Relaxed structures: Bi2Fe4O9

In Bi2Fe4O9, one Bi atom in 4 was replaced by Zn or Zr. All runs used one cell of 30 atoms, in which the atoms and the lattice relaxed.

Zn substituting for Bi in Bi2Fe4O9 (Pbam), 1 in 4, spin-polarized, not the ground state, relaxed in r2SCAN:
30
Lattice="0 0 6.0542 8.0792 -0.0053 0 -0.0049 8.3524 0" pbc="T T T"
O 1.106 0.646 0
Bi 5.413 1.439 0
Zn 2.035 2.282 0
O 5.227 3.616 0
O 2.798 4.718 0
Bi 6.632 5.6 0
Bi 2.565 6.877 0
O 6.853 7.777 0
O 5.079 5.911 1.439
Fe 8.05 0.073 1.541
O 6.892 1.715 1.498
O 3.165 2.401 1.513
Fe 4.001 4.181 1.547
O 1.045 6.674 1.462
O 1.017 0.874 3.027
Fe 2.844 1.349 3.027
Fe 6.87 2.826 3.027
O 5.165 3.537 3.027
O 7.974 4.283 3.027
O 2.925 4.956 3.027
Fe 1.159 5.602 3.027
Fe 5.245 6.94 3.027
O 7.006 7.562 3.027
O 3.941 8.229 3.027
Fe 8.05 0.073 4.514
O 3.165 2.401 4.541
Fe 4.001 4.181 4.507
O 6.892 1.715 4.557
O 5.079 5.911 4.615
O 1.045 6.674 4.592

Zn substituting for Bi in Bi2Fe4O9 (Pbam), 1 in 4, spin-polarized, not the ground state, relaxed in PBEsol (doubtful):
30
Lattice="0 0 5.7301 7.8881 0.0146 0 0.0157 8.1415 0" pbc="T T T"
O 1.055 0.671 0
Bi 5.24 1.33 0
Zn 1.889 2.398 0
O 5.083 3.521 0
O 2.758 4.557 0
Bi 6.6 5.382 0
Bi 2.629 6.777 0
O 6.789 7.587 0
O 4.906 5.735 1.347
O 6.834 1.656 1.406
O 3.159 2.382 1.445
O 0.995 6.574 1.391
Fe 7.868 0.072 1.48
Fe 3.96 4.072 1.491
O 0.984 0.801 2.865
Fe 2.745 1.287 2.865
Fe 6.746 2.798 2.865
O 5.042 3.478 2.865
O 7.633 4.392 2.865
O 2.866 4.696 2.865
Fe 1.201 5.448 2.865
Fe 5.151 6.788 2.865
O 6.823 7.521 2.865
O 3.705 7.881 2.865
Fe 7.868 0.072 4.25
Fe 3.96 4.072 4.239
O 6.834 1.656 4.324
O 3.159 2.382 4.285
O 0.995 6.574 4.339
O 4.906 5.735 4.383
